Relaxed structures: MoPt5

Biaxial strain was applied to MoPt5 in the (001) plane. Positive strain is tensile. Indices refer to the conventional cell of the ordered crystal (Cm). On the hexagonal axes of the simpler crystal in which Mo and Pt aren't told apart, (001) is of the type {10-11}. The atoms and the rest of the lattice relaxed, so that the only stress is the imposed one.

MoPt5 (Cm), +1% biaxial strain in the (001) plane, relaxed in LDA (GPAW):
{"group": "Cm", "cell": {"a": 10.361, "b": 2.78, "c": 6.419, "beta": 105.7}, "sites": [["Mo", "2a", 0.1419, 0.5, 0.0287], ["Pt", "2a", 0.031, 0, 0.2961], ["Pt", "2a", 0.1901, 0.5, 0.6405], ["Pt", "2a", 0.3035, 0, 0.3587], ["Pt", "2a", 0.3567, 0, 0.9703], ["Pt", "2a", 0.4768, 0.5, 0.7057]]}

MoPt5 (Cm), +2% biaxial strain in the (001) plane, relaxed in LDA (GPAW):
{"group": "Cm", "cell": {"a": 10.464, "b": 2.807, "c": 6.345, "beta": 105.78}, "sites": [["Mo", "2a", 0.1437, 0.5, 0.0296], ["Pt", "2a", 0.0301, 0, 0.2934], ["Pt", "2a", 0.1886, 0.5, 0.6394], ["Pt", "2a", 0.3033, 0, 0.3618], ["Pt", "2a", 0.3562, 0, 0.9693], ["Pt", "2a", 0.4782, 0.5, 0.7066]]}

MoPt5 (Cm), +3% biaxial strain in the (001) plane, relaxed in LDA (GPAW):
{"group": "Cm", "cell": {"a": 10.566, "b": 2.835, "c": 6.267, "beta": 105.84}, "sites": [["Mo", "2a", 0.1457, 0.5, 0.0309], ["Pt", "2a", 0.029, 0, 0.2902], ["Pt", "2a", 0.1868, 0.5, 0.6377], ["Pt", "2a", 0.3033, 0, 0.3655], ["Pt", "2a", 0.3552, 0, 0.9677], ["Pt", "2a", 0.48, 0.5, 0.708]]}

MoPt5 (Cm), +3% biaxial strain in the (001) plane, other dimensions held, relaxed in LDA (GPAW):
{"group": "Cm", "cell": {"a": 10.566, "b": 2.835, "c": 6.508, "beta": 106.11}, "sites": [["Mo", "2a", 0.1435, 0.5, 0.0284], ["Pt", "2a", 0.0317, 0, 0.2928], ["Pt", "2a", 0.1884, 0.5, 0.6402], ["Pt", "2a", 0.3031, 0, 0.3593], ["Pt", "2a", 0.3552, 0, 0.9702], ["Pt", "2a", 0.478, 0.5, 0.7091]]}
